Crystal record: Cs2BiPO4 (C2)

Cs2BiPO4 was built from Cs2BiSbO4 (C2; itself made from CsBiO2 by substitution) by replacing Sb by P.

The geometry is from PBE (Quantum ESPRESSO, 45 Ry cutoff) under symmetry constraints. Single-point runs followed with the hybrid HSE06 (VASP). Values from the machine-learned potential PET-OMat-S+D3(BJ) follow a separate relaxation.

Computing times, on virtual CPUs of a shared server
Method | k-points | One run
PBE (Quantum ESPRESSO) | 4×4×5 | 2.6 min on 2 CPUs
r2SCAN (VASP) | 4×4×5 | not given
HSE06 (VASP) | 3×3×3 | not given
PET-OMat-S+D3(BJ) | n/a | under 1 s on 1 CPU
One run is the wall time to compute the 8-atom cell from scratch, at fixed geometry with those k-points, plus any analysis of its bands, orbitals and charges, which differs between methods.

A machine-learned potential finds that this structure, once disturbed, distorts and gains at least 87 meV per atom. The HSE06 k-mesh misses a band edge, which was reached by a step of 0.18 eV along the PBE bands. Spin-orbit coupling is left out of the properties listed below, though the crystal holds Bi. The formation energy's elemental references include orthorhombic P.

The crystal is monoclinic (C2). Its primitive cell in POSCAR format:
Cs2BiPO4
1.0
4.0286 -4.9283 0.0965
4.0286 4.9283 0.0965
-3.0105 0 4.7445
O P Cs Bi
4 1 2 1
Direct
0.1148 0.2289 0.9344
0.7711 0.8852 0.0656
0.1912 0.1181 0.4793
0.8819 0.8088 0.5207
0.9381 0.0619 0.5
0.3616 0.6384 0.5
0.6635 0.3365 0
0.0776 0.9224 0

Property | Method and value
Band gap (eV) | PBE gives 1.87, HSE06 gives 2.88
Formation energy (eV/atom) | PBE gives −1.478
Volume per atom (Å³) | PBE gives 23.91, PET-OMat-S+D3(BJ) gives 22.60
Harmonic-mean electron mass (m_e) | PBE gives 0.993

In PBE the gap is nearly direct.

At 0 K, PET-OMat-S+D3(BJ) finds it unstable, with imaginary vibration at the zone centre (down to 281i cm⁻¹).